Relaxed structures: TiVP2Te6

The amount of Se in TiVP2Te6 was varied, by putting it in place of one P atom in cells of 30 and 20 atoms. In each cell the atoms and the lattice relaxed.

Se substituting for P in TiVP2Te6 (C2), 16.7% Se, spin-polarized, relaxed in rVV10:
30
Lattice="1.1049 -5.7922 6.8959 1.1076 5.7735 6.8793 -9.9286 -0.0119 7.0592" pbc="T T T"
P -0.024 -0.012 1.136
Te 0.267 -0.002 5.032
Te -7.164 -0.018 5.119
Te -0.254 -3.705 5.267
Te -0.216 3.635 5.252
P -2.584 0.008 5.837
Ti 1.108 -1.733 6.913
Ti -6.28 -1.703 7.05
V -6.306 1.702 7.051
P -2.553 0.015 8.052
Te -4.886 -3.7 8.618
Te -1.226 -2.095 8.619
Te -1.176 2.099 8.557
Te -4.957 3.645 8.649
Te -1.714 -5.776 8.879
Te -5.325 0.002 8.904
Te -2.13 0.016 11.885
Te -6.633 -2.396 12.21
Te -6.602 2.272 12.235
Te -2.812 3.658 12.219
Te -2.893 -3.708 12.25
Se -5.167 -0.074 12.5
Ti -1.485 -1.683 13.839
V -1.459 1.754 13.885
V -8.782 1.734 13.962
P -5.11 -0.034 14.886
Te -7.477 -3.741 15.639
Te -7.502 3.66 15.65
Te -7.775 -0.007 15.789
P -7.735 -0.046 19.752

Se substituting for P in TiVP2Te6 (C2), 25% Se, spin-polarized, relaxed in rVV10:
20
Lattice="-7.3851 0.0037 0.1236 1.1051 -5.7951 6.8948 1.0994 5.7721 6.8758" pbc="T T T"
P -0.004 0.003 1.114
Te -2.759 0.02 2.002
Te 0.46 0.003 4.949
Te -0.329 -3.723 5.303
Te -4.018 -2.407 5.292
Te -4.052 2.326 5.312
Te -0.292 3.663 5.272
Se -2.627 -0.04 5.598
V -2.62 -4.085 7.039
Ti -6.271 -1.704 7.005
V -6.268 1.774 7.041
Ti -2.627 4.095 7.015
P -2.559 -0.016 7.974
Te -1.248 -2.114 8.587
Te -1.195 2.072 8.551
Te -4.926 -3.703 8.682
Te -4.968 3.68 8.715
Te -5.307 0.011 8.868
Te -2.362 -0.018 11.957
P -5.221 -0.025 12.789
